Relaxed structures: Y2TaPt4Ge3

In Y2TaPt4Ge3, one Pt atom in 12 (site 3 of 3) was replaced by Fe, Cu or Au. All runs used one cell of 30 atoms, in which the atoms and the lattice relaxed.

Y2TaPt4Ge3 (C222), relaxed in r2SCAN:
{"group": "C222", "cell": {"a": 5.838, "b": 5.907, "c": 10.846}, "sites": [["Ge", "2b", 0, 0.5, 0], ["Ge", "4k", 0.25, 0.25, 0.3619], ["Pt", "2c", 0, 0.5, 0.5], ["Pt", "2d", 0, 0, 0.5], ["Pt", "4k", 0.25, 0.25, 0.1393], ["Ta", "2a", 0, 0, 0], ["Y", "4k", 0.25, 0.25, 0.732]]}

Fe substituting for Pt (site 3 of 3) in Y2TaPt4Ge3 (C222), 1 in 12, relaxed in r2SCAN:
30
Lattice="4.1337 4.112 0 -8.269 4.1136 0 0 0 10.8323" pbc="T T T"
Pt -6.198 4.133 1.508
Pt -2.071 4.093 1.508
Pt 2.067 4.112 1.51
Y 0 2.056 2.887
Y -4.144 6.179 2.871
Y 0.008 6.159 2.871
Ge -6.206 4.115 3.915
Ge -2.064 4.111 3.915
Ge 2.067 4.112 3.918
Pt -2.053 2.055 5.433
Pt 2.053 2.058 5.433
Pt -4.135 4.113 5.402
Pt -2.068 6.169 5.395
Pt -0.008 0.041 5.456
Pt 0.008 4.071 5.456
Ge -4.126 6.171 6.902
Ge -0.01 6.167 6.902
Ge 0 2.056 7.118
Y -6.208 4.133 7.971
Y -2.062 4.093 7.971
Y 2.067 4.112 7.982
Pt -0.015 6.148 9.305
Pt -4.121 6.19 9.305
Fe 0 2.056 9.419
Ge -2.022 2.049 10.713
Ge 2.021 2.063 10.713
Ta -0.006 0.113 10.775
Ta 0.006 3.999 10.775
Ta -4.135 4.113 10.827
Ge -2.068 6.169 10.824

Fe substituting for Pt (site 3 of 3) in Y2TaPt4Ge3 (C222), 1 in 12, relaxed in PBEsol:
30
Lattice="4.099 4.065 0 -8.2039 4.0709 0 0 0 10.8462" pbc="T T T"
Pt -2.056 4.041 1.517
Pt -6.149 4.097 1.517
Pt 2.049 4.066 1.512
Y -0.001 2.033 2.906
Y -4.112 6.113 2.881
Y 0.005 6.09 2.881
Ge -6.159 4.074 3.916
Ge -2.047 4.064 3.916
Ge 2.049 4.066 3.918
Pt -2.04 2.032 5.449
Pt 2.038 2.035 5.449
Pt -4.103 4.069 5.406
Pt -2.053 6.101 5.404
Pt -0.009 0.042 5.459
Pt 0.007 4.025 5.459
Ge -4.09 6.105 6.917
Ge -0.017 6.098 6.917
Ge -0.001 2.033 7.116
Y -2.05 4.04 7.974
Y -6.156 4.098 7.974
Y 2.049 4.066 7.993
Pt -4.08 6.126 9.31
Pt -0.027 6.077 9.31
Fe -0.001 2.033 9.419
Ge -2.018 2.024 10.718
Ge 2.016 2.043 10.718
Ta -0.003 0.117 10.793
Ta 0.001 3.95 10.793
Ta -4.103 4.069 10.842
Ge -2.053 6.101 10.843

Cu substituting for Pt (site 3 of 3) in Y2TaPt4Ge3 (C222), 1 in 12, relaxed in r2SCAN:
30
Lattice="4.1538 4.1635 0 -8.26 4.116 0 0 0 10.8068" pbc="T T T"
Pt -6.199 4.131 1.491
Pt -2.046 4.133 1.491
Pt 2.085 4.156 1.521
Y -4.124 2.063 2.892
Y 0.008 2.074 2.898
Y -4.12 6.201 2.892
Ge -6.188 4.125 3.911
Ge -2.056 4.139 3.911
Ge 2.085 4.156 3.938
Pt -2.045 2.071 5.427
Pt 2.061 2.077 5.427
Pt -8.256 4.114 5.424
Pt -4.122 4.132 5.409
Pt 0.012 4.149 5.424
Pt -2.045 6.214 5.395
Ge -4.13 2.067 6.894
Ge 0.008 2.074 6.942
Ge -4.114 6.197 6.894
Y -6.201 4.103 7.931
Y -2.043 4.161 7.931
Y 2.085 4.156 7.913
Cu 0.008 2.074 9.276
Pt -4.144 6.23 9.314
Pt 0.054 6.197 9.314
Ge -1.981 2.062 10.733
Ge 1.997 2.085 10.733
Ta -0.015 0.033 10.802
Ta -4.122 4.132 10.801
Ta 0.031 4.115 10.802
Ge -2.045 6.214 10.792

Cu substituting for Pt (site 3 of 3) in Y2TaPt4Ge3 (C222), 1 in 12, relaxed in PBEsol:
30
Lattice="4.0997 4.1109 0 -8.1852 4.0967 0 0 0 10.8296" pbc="T T T"
Pt -6.146 4.108 1.504
Pt -2.035 4.095 1.504
Pt 2.052 4.109 1.53
Y -4.09 2.051 2.909
Y 0.002 2.053 2.91
Y -4.09 6.152 2.909
Ge -6.135 4.103 3.914
Ge -2.045 4.1 3.914
Ge 2.052 4.109 3.936
Pt -2.031 2.053 5.44
Pt 2.036 2.053 5.44
Pt -8.183 4.096 5.434
Pt -4.09 4.101 5.422
Pt 0.002 4.107 5.434
Pt -2.04 6.157 5.402
Ge -4.097 2.057 6.918
Ge -4.084 6.146 6.918
Ge 0.002 2.053 6.967
Y -6.149 4.081 7.94
Y -2.032 4.122 7.94
Y 2.052 4.109 7.929
Cu 0.002 2.053 9.28
Pt 0.037 6.136 9.326
Pt -4.118 6.178 9.326
Ta -0.014 0.036 10.822
Ge -1.964 2.046 10.752
Ge 1.969 2.06 10.752
Ta -4.09 4.101 10.824
Ta 0.019 4.07 10.822
Ge -2.04 6.157 10.815

Au substituting for Pt (site 3 of 3) in Y2TaPt4Ge3 (C222), 1 in 12, relaxed in r2SCAN:
30
Lattice="4.1641 4.1775 0 -8.3006 4.15 0 0 0 10.8582" pbc="T T T"
Ge -2.071 2.081 0.043
Ge 2.08 2.088 0.043
Ta 0.01 4.189 0.024
Ta -4.137 8.306 0.024
Pt -6.222 4.144 1.514
Pt -2.069 4.175 1.514
Pt 2.087 4.173 1.524
Y -4.157 2.082 2.923
Y 0.005 2.084 2.926
Y -4.134 6.236 2.923
Ge -6.221 4.15 3.934
Ge -2.07 4.168 3.934
Ge 2.087 4.173 3.94
Pt -2.089 2.086 5.411
Pt -4.146 4.159 5.441
Pt 0.007 4.189 5.426
Pt -6.202 6.233 5.411
Pt -2.064 6.248 5.443
Pt -4.134 8.307 5.426
Ge 0.005 2.084 6.826
Ge -4.145 2.079 6.937
Ge -4.147 6.239 6.937
Y -6.221 4.134 7.934
Y -2.07 4.184 7.934
Y 2.087 4.173 7.917
Au 0.005 2.084 9.279
Pt -4.13 2.069 9.361
Pt -4.161 6.249 9.361
Ta -4.146 4.159 10.856
Ge -2.064 6.248 10.851

Au substituting for Pt (site 3 of 3) in Y2TaPt4Ge3 (C222), 1 in 12, relaxed in PBEsol:
30
Lattice="4.1223 4.1377 0 -8.2138 4.107 0 0 0 10.8823" pbc="T T T"
Ge -2.045 2.059 0.042
Ge 2.055 2.068 0.042
Ta 0.012 4.146 0.026
Ta -4.093 8.226 0.026
Pt -6.155 4.1 1.526
Pt -2.049 4.135 1.526
Pt 2.066 4.133 1.54
Y -4.113 2.059 2.94
Y 0.005 2.064 2.939
Y -4.09 6.175 2.94
Ge -6.155 4.108 3.936
Ge -2.048 4.127 3.936
Ge 2.066 4.133 3.945
Pt -2.066 2.064 5.425
Pt 0.007 4.147 5.436
Pt -6.138 6.171 5.425
Pt -4.088 8.225 5.436
Pt -4.102 4.117 5.452
Pt -2.041 6.186 5.454
Ge 0.005 2.064 6.856
Ge -4.101 2.057 6.959
Ge -4.102 6.177 6.959
Y -6.157 4.091 7.942
Y -2.046 4.143 7.942
Y 2.066 4.133 7.923
Au 0.005 2.064 9.29
Pt -4.084 2.046 9.373
Pt -4.12 6.189 9.373
Ta -4.102 4.117 10.878
Ge -2.041 6.186 10.871
